SnSi4C5 (R3m)

The starting structure is that of SiC (R3m), with 1/5 of the Si replaced by Sn in one ordered arrangement.

How was it computed?
The geometry is from PBE (VASP, 520 eV cutoff) under symmetry constraints. Single-point runs followed with mBJ (VASP). Values from the machine-learned potential PET-OMat-S follow a separate relaxation.

Computing times, on virtual CPUs of a shared server
Method | k-points | One run
PBE (VASP) | 9×9×9 | 2.9 min on 1 CPU
mBJ (VASP) | 9×9×9 | 31 min on 1 CPU
PET-OMat-S | n/a | under 1 s on 1 CPU
One run is the wall time to compute the 10-atom cell from scratch, at fixed geometry with those k-points, plus any analysis of its bands, orbitals and charges, which differs between methods.

The formation energy's elemental references include diamond-cubic C.

What does the calculation predict?
Property | PBE | mBJ | PET-OMat-S
Band gap (eV) | 0.84 | 1.56 | n/a
Formation energy (eV/atom) | 0.051 | n/a | 0.057
Volume per atom (Å³) | 11.60 | n/a | 11.61
Bulk modulus (GPa) | n/a | n/a | 179
Harmonic-mean electron mass (m_e) | 0.338 | 0.397 | n/a
Harmonic-mean hole mass (m_e) | 0.61 | 0.61 | n/a

In PBE the gap is indirect; the valence edge is mainly C p; the conduction edge is mainly C s and Si p. The tight-binding model GFN1-xTB disagrees on the harmonic-mean hole mass, giving 1.16 m_e.

What is known of its stability?
At 0 K, PET-OMat-S finds no imaginary vibration in a supercell of 40 atoms. In PBE it is unstable against its elements.

Where are the atoms?
data_SnSi4C5
_symmetry_space_group_name_H-M 'R3m'
_symmetry_Int_Tables_number 160
_cell_length_a 3.192
_cell_length_b 3.192
_cell_length_c 39.44
_cell_angle_alpha 90
_cell_angle_beta 90
_cell_angle_gamma 120
loop_
_atom_site_label
_atom_site_fract_x
_atom_site_fract_y
_atom_site_fract_z
C1 0 0 0.1332
C2 0 0 0.4029
C3 0 0 0.593
C4 0 0 0.8636
C5 0 0 0.0061
Si1 0 0 0.0851
Si2 0 0 0.3546
Si3 0 0 0.546
Si4 0 0 0.8155
Sn1 0 0 0.95

Si has 4 C at 1.86 to 1.94 Å; Sn has 4 C at 2.06 to 2.21 Å.